Crystal record: Ag3HfF7 (Cm)

The starting structure is a calculated one from the Alexandria database (agm005955107).

How was it computed?
We optimised the atoms and lattice with plane-wave r2SCAN in VASP, keeping the symmetry. We then ran the hybrid HSE06 (VASP) on the result. For comparison we relaxed it with PBEsol (GPAW).

Computing times, on virtual CPUs of a shared AMD EPYC server
Method | k-points | One run
r2SCAN (VASP) | 5×5×5 | not given
r2SCAN (GPAW) | 5×5×5 | 4.1 min on 6 CPUs
PBEsol (GPAW) | 5×5×5 | 2.9 min on 2 CPUs
mBJ (VASP) | 5×5×5 | not given
DD-r2SCANH (VASP) | 3×3×3 | not given
HSE06 (VASP) | 3×3×3 | not given
One run is the wall time to compute the 11-atom cell from scratch, at fixed geometry with those k-points, plus any analysis of its bands, orbitals and charges, which differs between methods. One run of DD-r2SCANH (VASP) leaves out the run for its permittivity.

Where are the atoms?
data_Ag3HfF7
_symmetry_space_group_name_H-M 'Cm'
_symmetry_Int_Tables_number 8
_cell_length_a 7.711
_cell_length_b 7.537
_cell_length_c 6.238
_cell_angle_alpha 90
_cell_angle_beta 119.87
_cell_angle_gamma 90
loop_
_atom_site_label
_atom_site_fract_x
_atom_site_fract_y
_atom_site_fract_z
F1 0.6441 0 0.7767
F2 0.3609 0 0.1578
F3 0.1225 0 0.7115
F4 0.343 0.2122 0.6518
F5 0.1237 0.3122 0.1218
Ag1 0.9854 0 0.9854
Ag2 0.4782 0.2872 0.3815
Hf1 0.4328 0 0.8801

What is known of its stability?
At 0 K, PBEsol finds no imaginary vibration at the zone centre, though the machine-learned potential SevenNet-0 finds it unstable against strain.

What does the calculation predict?
Method | Band gap (eV) | Formation energy (eV/atom) | Volume per atom (Å³) | Harmonic-mean electron mass (m_e)
r2SCAN | 1.96 | −2.537 | 14.29 | 0.655
HSE06 | 3.46 | n/a | n/a | n/a
PBEsol | 1.41 | −2.178 | 14.47 | 0.656

In r2SCAN the gap is nearly direct; the valence edge is mainly Ag d. The hybrid DD-r2SCANH in the program VASP disagrees on the band gap, giving 5.08 eV. The machine-learned potential SevenNet-0 disagrees on the volume per atom, giving 15.78 Å³. TASK in the program GPAW has no result, as it didn't converge within the allowed steps.